Relaxed structures: Pt5Cu3Al2

The amount of Zn in Pt5Cu3Al2 was varied, by putting it in place of one Pt atom (next to 2 Al, 4 Cu and 6 Pt) in cells of 30 and 10 atoms. In each cell the atoms and the lattice relaxed.

Zn substituting for Pt (next to 2 Al, 4 Cu and 6 Pt) in Pt5Cu3Al2 (C2/m), 6.67% Zn, relaxed in PBEsol:
30
Lattice="-6.4459 0 4.1803 0.7824 -6.9085 4.1437 0.7824 6.9085 4.1437" pbc="T T T"
Pt -0.798 0.009 2.057
Al -1.627 -4.243 4.156
Cu -1.627 -1.293 4.156
Cu -4.046 0.061 4.174
Cu -1.627 1.318 4.156
Al 0.729 2.739 4.216
Al -1.627 4.26 4.156
Pt -2.44 -5.557 6.205
Pt -0.018 -4.171 6.244
Pt -4.85 -4.144 6.246
Pt -2.437 -2.747 6.196
Pt -0.002 -1.382 6.207
Pt -4.85 -1.33 6.246
Zn -4.85 1.299 6.246
Pt -2.454 2.738 6.212
Pt -4.85 4.016 6.246
Pt -2.47 5.527 6.248
Pt -2.456 0.009 6.255
Pt -0.032 1.352 6.25
Pt -0.035 4.162 6.259
Al -3.201 -4.17 8.24
Cu -5.593 -5.559 8.335
Al -5.654 -2.678 8.327
Cu -3.263 -1.362 8.321
Cu -0.845 -0.023 8.3
Cu -5.654 0.061 8.318
Cu -3.325 1.349 8.3
Al -3.263 4.23 8.309
Cu -5.654 5.546 8.315
Pt -4.068 -0.017 10.39

Zn substituting for Pt (next to 2 Al, 4 Cu and 6 Pt) in Pt5Cu3Al2 (C2/m), 20% Zn, relaxed in PBEsol:
10
Lattice="1.6869 0 -4.2 -4.8362 0 0.088 -2.4181 6.8082 0.044" pbc="T T T"
Zn -1.575 1.267 -2.056
Pt -1.575 3.996 -2.056
Pt -1.575 6.78 -2.056
Pt -3.993 2.674 -2.012
Pt -3.993 5.461 -2.012
Cu -2.418 0.11 0.044
Al -2.418 2.759 0.044
Cu -2.418 5.479 0.044
Cu -4.836 1.316 0.088
Al -4.836 4.199 0.088
